Relaxed structures: Hf2TiC2

Films of Hf2TiC2 with (001) faces were cut to different thicknesses. Each has the bulk's composition, and bare surfaces. Indices refer to the conventional cell of the ordered crystal (C2/m). The in-plane lattice was held at the bulk's, and all atoms relaxed.

The (001) surface of Hf2TiC2 (C2/m), 5.9 Å film, relaxed in r2SCAN:
10
Lattice="5.6404 0.0017 0 -1.8924 4.2134 0 0 0 17.749" pbc="T T F"
Ti 4.681 2.102 6.607
C 3.032 1.362 7.294
Hf 2.08 3.466 7.465
Hf 1.101 0.494 8.302
C 0.178 2.612 8.26
Hf 3.907 1.755 9.447
C 2.937 3.851 9.489
Hf 1.035 2.997 10.284
C 1.976 0.887 10.455
Ti 0.327 0.147 11.142

The (001) surface of Hf2TiC2 (C2/m), 5.9 Å film, relaxed in PBEsol:
10
Lattice="5.5942 0 0 -1.8782 4.1816 0 0 0 17.749" pbc="T T F"
Ti -0.927 2.096 6.622
C 3.011 1.352 7.298
Hf 2.057 3.436 7.464
Hf 1.096 0.492 8.31
C 0.171 2.59 8.278
Hf 3.87 1.738 9.439
C 2.917 3.823 9.471
Hf 1.031 2.976 10.285
C 1.955 0.878 10.451
Ti 0.299 0.134 11.127

The (001) surface of Hf2TiC2 (C2/m), 17.6 Å film, relaxed in r2SCAN:
30
Lattice="5.6404 0.0017 0 -1.8924 4.2134 0 0 0 29.481" pbc="T T F"
Ti -0.885 2.134 6.587
C 3.109 1.396 7.276
Hf 2.098 3.474 7.428
C 0.199 2.621 8.232
Hf 1.166 0.524 8.35
Hf 3.937 1.768 9.438
C 2.994 3.876 9.372
Hf 1.179 3.061 10.334
C 2.009 0.902 10.388
Ti 0.213 0.096 11.229
Ti 2.644 1.187 12.365
C 0.853 0.383 13.202
Hf -0.226 2.43 13.256
C 3.602 1.618 14.219
Hf 2.675 3.733 14.227
Hf 1.7 0.764 15.254
C 0.774 2.879 15.262
Hf 4.601 2.067 16.225
C 3.522 4.114 16.279
Ti 1.731 3.309 17.117
Ti 0.414 0.186 18.252
Hf 3.196 1.435 19.147
C 2.366 3.594 19.093
Hf 0.438 2.729 20.043
C 1.381 0.62 20.109
Hf 3.209 3.973 21.131
C 4.176 1.876 21.249
Hf 2.277 1.023 22.053
C 1.266 3.1 22.205
Ti -0.38 2.361 22.894

The (001) surface of Hf2TiC2 (C2/m), 17.6 Å film, relaxed in PBEsol:
30
Lattice="5.5942 0 0 -1.8782 4.1816 0 0 0 29.481" pbc="T T F"
Ti -0.888 2.114 6.631
C 3.054 1.372 7.309
Hf 2.053 3.435 7.456
C 0.172 2.59 8.284
Hf 1.129 0.507 8.38
C 2.943 3.834 9.4
Hf 3.884 1.744 9.456
C 1.971 0.885 10.412
Hf 1.141 3.025 10.352
Ti 0.19 0.085 11.247
Ti 2.618 1.176 12.374
C 0.842 0.378 13.208
Hf -0.22 2.414 13.263
C 3.572 1.605 14.22
Hf 2.649 3.702 14.232
Hf 1.689 0.759 15.249
C 0.765 2.856 15.261
Hf 4.557 2.047 16.218
C 3.495 4.082 16.273
Ti 1.72 3.285 17.107
Ti 0.432 0.194 18.234
Hf 3.197 1.436 19.129
C 2.367 3.576 19.069
Hf 0.454 2.716 20.025
C 1.395 0.626 20.081
Hf 3.209 3.954 21.101
C 4.166 1.871 21.197
Hf 2.285 1.026 22.025
C 1.284 3.089 22.172
Ti -0.368 2.347 22.85
